Crystal record: Y4PO4Cl (C2/m)

Y4PO4Cl was derived from Y4AsO4Cl (C2/m; itself made from Tb2O2Se by substitution) by replacing As by P.

How was it computed?
We optimised the atoms and lattice with plane-wave PBE in VASP, keeping the symmetry. We then ran the hybrid PBE0@PBE (GPAW) on the result. For comparison we relaxed it with the machine-learned potential SevenNet-l3i5.

Computing times, on virtual CPUs of a shared server
Method | k-points | One run
PBE (VASP) | 6×6×4 | not given
PBE0@PBE (GPAW) | 4×4×2 | 8.8 min on 4 CPUs
SevenNet-l3i5 | n/a | under 1 s on 1 CPU
One run is the wall time to compute the 10-atom cell from scratch, at fixed geometry with those k-points, plus any analysis of its bands, orbitals and charges, which differs between methods.

A machine-learned potential finds that this structure, once disturbed, distorts and gains at least 33 meV per atom. The formation energy's elemental references include orthorhombic P.

What does the calculation predict?
Property | Method and value
Band gap (eV) | PBE gives 0.75, PBE0@PBE gives 2.23
Formation energy (eV/atom) | PBE gives −2.955, SevenNet-l3i5 gives −2.945
Volume per atom (Å³) | PBE gives 18.12, SevenNet-l3i5 gives 17.54
Bulk modulus (GPa) | SevenNet-l3i5 gives 79
Harmonic-mean electron mass (m_e) | PBE gives 0.455

In PBE the gap is direct; the valence edge is mainly P p.

What is known of its stability?
At 0 K, SevenNet-l3i5 finds it unstable, with imaginary vibration in a supercell of 80 atoms (down to 57i cm⁻¹).

Where are the atoms?
data_Y4PO4Cl
_symmetry_space_group_name_H-M 'C2/m'
_symmetry_Int_Tables_number 12
_cell_length_a 13.89
_cell_length_b 3.84
_cell_length_c 7.885
_cell_angle_alpha 90
_cell_angle_beta 120.48
_cell_angle_gamma 90
loop_
_atom_site_label
_atom_site_fract_x
_atom_site_fract_y
_atom_site_fract_z
O1 0.276 0 0.3948
O2 0.7586 0 0.1245
Cl1 0 0 0.5
P1 0 0 0
Y1 0.3485 0 0.1994
Y2 0.6651 0 0.2819